PdWO4 (Cmmm)

The starting structure is that of PdO2 (P4_2/mnm), with half of the Pd replaced by W in one ordered arrangement.

The geometry is from rev-vdW-DF2 (VASP, 520 eV cutoff) under symmetry constraints.

Computing times, on virtual CPUs of a shared server
Method | k-points | One run
rev-vdW-DF2 (VASP) | 8×8×13 | 2.1 min on 2 CPUs
One run is the wall time to compute the 6-atom cell from scratch, at fixed geometry with those k-points, plus any analysis of its bands, orbitals and charges, which differs between methods.

The density of states is a broadened average over interpolated bands, and can be 20% or more from the value at the Fermi level itself. The orbitals' densities at the program's own Fermi level add up to more than the rev-vdW-DF2 density of states. Two such values in three are over 10% too low, and some by half.

The crystal is orthorhombic, Cmmm (No. 65), with a = 6.551 Å, b = 7.768 Å, c = 2.985 Å. Its sites are O 4j (0, 0.163, 1/2), 4g (0.293, 0, 0); Pd 2c (0, 1/2, 1/2); W 2a (0, 0, 0).

Formation energy (eV/atom): rev-vdW-DF2 gives −1.531
Volume per atom (Å³): rev-vdW-DF2 gives 12.66
Density of states at E_F (states/eV per atom): rev-vdW-DF2 gives 0.31

It has no band gap in rev-vdW-DF2, and the states at the Fermi level are mainly Pd d and O p.